Relaxed structures: Ga2AlSb3

One point defect at a time was put into Ga2AlSb3: Sb vacancy (next to 4 Ga); Al-on-Sb antisite (next to 4 Ga); Ga vacancy (site 2 of 2). The perfect cell has 24 atoms. Its lattice was held, and the atoms relaxed.

A neutral Sb vacancy (next to 4 Ga) in Ga2AlSb3 (P3m1), 24-atom cell, relaxed in PBEsol (VASP):
23
Lattice="8.6785 0 0 -4.3392 7.5158 0 0 0 10.5998" pbc="T T T"
Al 4.336 0.129 0.13
Sb 4.336 5.002 0.732
Sb -0.003 5.045 0.818
Sb 2.098 1.292 1.122
Sb 6.574 1.292 1.122
Ga -0.003 5.538 3.397
Ga 4.336 4.913 3.453
Ga 1.894 1.403 3.91
Ga 6.778 1.403 3.91
Sb 4.336 2.449 4.446
Sb -2.266 6.274 4.487
Sb 2.259 6.274 4.487
Ga -0.003 2.165 6.195
Ga 4.336 2.58 7.093
Ga -2.143 6.127 7.173
Ga 2.136 6.127 7.173
Sb -1.97 3.558 7.804
Sb 1.963 3.558 7.804
Sb 4.336 7.474 7.859
Sb 4.336 0.034 7.978
Al 2.132 3.684 10.524
Al 6.54 3.684 10.524
Al -0.003 0.074 10.581

A neutral Al-on-Sb antisite (next to 4 Ga) in Ga2AlSb3 (P3m1), 24-atom cell, relaxed in PBEsol (VASP):
{"group": "P3m1", "cell": {"a": 8.678, "c": 10.6}, "sites": [["Al", "1a", 0, 0, 0.4215], ["Al", "1b", "1/3", "2/3", 0.998], ["Al", "3d", 0.3343, 0.1672, 0.0003], ["Ga", "1a", 0, 0, 0.6547], ["Ga", "1c", "2/3", "1/3", 0.3375], ["Ga", "3d", 0.1597, 0.3195, 0.3348], ["Ga", "3d", 0.501, 0.002, 0.6658], ["Sb", "1b", "1/3", "2/3", 0.7469], ["Sb", "1c", "2/3", "1/3", 0.0877], ["Sb", "3d", 0.0028, 0.5014, 0.4164], ["Sb", "3d", 0.167, 0.3339, 0.0853], ["Sb", "3d", 0.3304, 0.1652, 0.7486]]}

A neutral Ga vacancy (site 2 of 2) in Ga2AlSb3 (P3m1), 24-atom cell, relaxed in PBEsol (VASP):
{"group": "P3m1", "cell": {"a": 8.678, "c": 10.6}, "sites": [["Al", "1b", "1/3", "2/3", 0.0041], ["Al", "3d", 0.3302, 0.1651, 0.9904], ["Ga", "1c", "2/3", "1/3", 0.3313], ["Ga", "3d", 0.1596, 0.3192, 0.3407], ["Ga", "3d", 0.5041, 0.0081, 0.67], ["Sb", "1a", 0, 0, 0.4583], ["Sb", "1b", "1/3", "2/3", 0.7474], ["Sb", "1c", "2/3", "1/3", 0.0757], ["Sb", "3d", 0.0015, 0.5008, 0.4171], ["Sb", "3d", 0.1644, 0.3287, 0.0861], ["Sb", "3d", 0.2984, 0.1492, 0.7348]]}
